Relaxed structures: BaPb3

Films of BaPb3 with (0001) faces were cut to different thicknesses. Each has the bulk's composition, and bare surfaces. The in-plane lattice was held at the bulk's, and all atoms relaxed.

BaPb3 (R-3m), relaxed in PBEsol (Quantum ESPRESSO):
{"group": "R-3m", "cell": {"a": 7.256, "c": 25.795}, "sites": [["Ba", "3a", 0, 0, 0], ["Ba", "6c", 0, 0, 0.2175], ["Pb", "9e", 0, 0.5, 0], ["Pb", "18h", 0.0402, 0.5201, 0.2234]]}

The (0001) surface of BaPb3 (R-3m), 14.3 Å film, relaxed in r2SCAN (VASP):
20
Lattice="7.3928 0 0 -3.6964 6.4024 0 0 0 24.5039" pbc="T T F"
Ba 3.696 2.134 6.629
Pb 0 2.434 6.615
Pb -1.588 5.185 6.615
Pb 1.588 5.185 6.615
Ba 0 0 9.361
Pb -1.639 3.322 9.394
Pb 1.639 3.322 9.394
Pb 0 6.161 9.394
Pb 0 2.134 12.252
Ba 3.696 2.134 12.252
Pb -1.848 5.335 12.252
Pb 1.848 5.335 12.252
Pb 1.639 0.946 15.109
Pb 5.754 0.946 15.109
Ba 0 4.268 15.143
Pb 3.696 4.51 15.109
Pb 0 1.834 17.889
Ba 3.696 2.134 17.875
Pb -2.108 5.485 17.889
Pb 2.108 5.485 17.889

The (0001) surface of BaPb3 (R-3m), 22.9 Å film, relaxed in r2SCAN (VASP):
32
Lattice="7.3928 0 0 -3.6964 6.4024 0 0 0 33.0877" pbc="T T F"
Ba 3.696 2.134 6.403
Pb 0 2.385 6.539
Pb -1.631 5.21 6.539
Pb 1.631 5.21 6.539
Pb -1.642 3.32 9.201
Pb 1.642 3.32 9.201
Pb 0 6.165 9.201
Ba 0 0 9.442
Ba 3.696 2.134 12.101
Pb 0 2.317 12.308
Pb -1.69 5.244 12.308
Pb 1.69 5.244 12.308
Pb 1.587 0.916 14.983
Pb 5.806 0.916 14.983
Pb 3.696 4.57 14.983
Ba 0 4.268 15.391
Ba 3.696 2.134 17.697
Pb 0 1.832 18.105
Pb -2.11 5.486 18.105
Pb 2.11 5.486 18.105
Pb 2.007 1.159 20.779
Pb 5.386 1.159 20.779
Pb 3.696 4.085 20.779
Ba 0 4.268 20.986
Ba 0 0 23.646
Pb 3.696 0.238 23.887
Pb 2.054 3.082 23.887
Pb 5.339 3.082 23.887
Pb 2.065 1.192 26.549
Pb 5.328 1.192 26.549
Pb 3.696 4.018 26.549
Ba 0 4.268 26.685
